Relaxed structures: Pb3S2Se

In Pb3S2Se, every Pb atom was replaced by Ge or Sn. Each began in the structure of Pb3S2Se, and the atoms and the lattice relaxed within its symmetry.

Pb3S2Se (Immm), relaxed in r2SCAN (our DFT code):
{"group": "Immm", "cell": {"a": 4.27, "b": 6.05, "c": 12.818}, "sites": [["Pb", "2c", 0, 0, 0.5], ["Pb", "4i", 0, 0, 0.1727], ["S", "4j", 0, 0.5, 0.1653], ["Se", "2b", 0, 0.5, 0.5]]}

Pb3S2Se (Immm), relaxed in rSCAN (VASP):
{"group": "Immm", "cell": {"a": 4.257, "b": 6.03, "c": 12.777}, "sites": [["Pb", "2c", 0, 0, 0.5], ["Pb", "4i", 0, 0, 0.1728], ["S", "4j", 0, 0.5, 0.1653], ["Se", "2b", 0, 0.5, 0.5]]}

Pb3S2Se (Immm), relaxed in MS1 (VASP):
{"group": "Immm", "cell": {"a": 4.269, "b": 6.047, "c": 12.815}, "sites": [["Pb", "2a", 0, 0, 0], ["Pb", "4i", 0, 0, 0.3277], ["S", "4j", 0, 0.5, 0.3345], ["Se", "2d", 0, 0.5, 0]]}

Pb3S2Se (Immm), relaxed in optB88-vdW (SIESTA):
{"group": "Immm", "cell": {"a": 4.314, "b": 6.113, "c": 12.959}, "sites": [["Pb", "2a", 0, 0, 0], ["Pb", "4i", 0, 0, 0.3271], ["S", "4j", 0, 0.5, 0.3348], ["Se", "2d", 0, 0.5, 0]]}

Ge3S2Se (Immm), unstable to distortion according to a learned potential, relaxed in r2SCAN (our DFT code):
{"group": "Immm", "cell": {"a": 3.867, "b": 5.479, "c": 11.602}, "sites": [["Ge", "2a", 0, 0, 0], ["Ge", "4i", 0, 0, 0.327], ["S", "4j", 0, 0.5, 0.3348], ["Se", "2d", 0, 0.5, 0]]}

Ge3S2Se (Immm), unstable to distortion according to a learned potential, relaxed in rSCAN (VASP):
{"group": "Immm", "cell": {"a": 3.867, "b": 5.479, "c": 11.6}, "sites": [["Ge", "2a", 0, 0, 0], ["Ge", "4i", 0, 0, 0.3269], ["S", "4j", 0, 0.5, 0.3347], ["Se", "2d", 0, 0.5, 0]]}

Ge3S2Se (Immm), unstable to distortion according to a learned potential, relaxed in MS1 (VASP):
{"group": "Immm", "cell": {"a": 3.864, "b": 5.483, "c": 11.614}, "sites": [["Ge", "2c", 0, 0, 0.5], ["Ge", "4i", 0, 0, 0.1716], ["S", "4j", 0, 0.5, 0.1653], ["Se", "2b", 0, 0.5, 0.5]]}

Ge3S2Se (Immm), unstable to distortion according to a learned potential, relaxed in optB88-vdW (SIESTA):
{"group": "Immm", "cell": {"a": 3.956, "b": 5.607, "c": 11.882}, "sites": [["Ge", "2c", 0, 0, 0.5], ["Ge", "4i", 0, 0, 0.1738], ["S", "4j", 0, 0.5, 0.1652], ["Se", "2b", 0, 0.5, 0.5]]}

Sn3S2Se (Immm), unstable to distortion according to a learned potential, relaxed in r2SCAN (our DFT code):
{"group": "Immm", "cell": {"a": 4.16, "b": 5.891, "c": 12.469}, "sites": [["S", "4j", 0, 0.5, 0.3349], ["Se", "2d", 0, 0.5, 0], ["Sn", "2a", 0, 0, 0], ["Sn", "4i", 0, 0, 0.3271]]}

Sn3S2Se (Immm), unstable to distortion according to a learned potential, relaxed in rSCAN (VASP):
{"group": "Immm", "cell": {"a": 4.152, "b": 5.881, "c": 12.45}, "sites": [["S", "4j", 0, 0.5, 0.1651], ["Se", "2b", 0, 0.5, 0.5], ["Sn", "2c", 0, 0, 0.5], ["Sn", "4i", 0, 0, 0.173]]}

Sn3S2Se (Immm), unstable to distortion according to a learned potential, relaxed in MS1 (VASP):
{"group": "Immm", "cell": {"a": 4.166, "b": 5.896, "c": 12.47}, "sites": [["S", "4j", 0, 0.5, 0.1651], ["Se", "2b", 0, 0.5, 0.5], ["Sn", "2c", 0, 0, 0.5], ["Sn", "4i", 0, 0, 0.173]]}

Sn3S2Se (Immm), unstable to distortion according to a learned potential, relaxed in optB88-vdW (SIESTA):
{"group": "Immm", "cell": {"a": 4.227, "b": 5.99, "c": 12.692}, "sites": [["S", "4j", 0, 0.5, 0.3349], ["Se", "2d", 0, 0.5, 0], ["Sn", "2a", 0, 0, 0], ["Sn", "4i", 0, 0, 0.3268]]}

Sn3S2Se (Immm), held on the lattice of Pb3S2Se, relaxed in r2SCAN (our DFT code):
{"group": "Immm", "cell": {"a": 4.27, "b": 6.05, "c": 12.818}, "sites": [["S", "4j", 0, 0.5, 0.1659], ["Se", "2b", 0, 0.5, 0.5], ["Sn", "2c", 0, 0, 0.5], ["Sn", "4i", 0, 0, 0.1728]]}

Sn3S2Se (Immm), held on the lattice of Pb3S2Se, relaxed in rSCAN (VASP):
{"group": "Immm", "cell": {"a": 4.256, "b": 6.03, "c": 12.777}, "sites": [["S", "4j", 0, 0.5, 0.3341], ["Se", "2d", 0, 0.5, 0], ["Sn", "2a", 0, 0, 0], ["Sn", "4i", 0, 0, 0.327]]}

Sn3S2Se (Immm), held on the lattice of Pb3S2Se, relaxed in MS1 (VASP):
{"group": "Immm", "cell": {"a": 4.269, "b": 6.047, "c": 12.816}, "sites": [["S", "4j", 0, 0.5, 0.1659], ["Se", "2b", 0, 0.5, 0.5], ["Sn", "2c", 0, 0, 0.5], ["Sn", "4i", 0, 0, 0.1724]]}

Sn3S2Se (Immm), held on the lattice of Pb3S2Se, relaxed in optB88-vdW (SIESTA):
{"group": "Immm", "cell": {"a": 4.315, "b": 6.113, "c": 12.959}, "sites": [["S", "4j", 0, 0.5, 0.3343], ["Se", "2d", 0, 0.5, 0], ["Sn", "2a", 0, 0, 0], ["Sn", "4i", 0, 0, 0.3267]]}
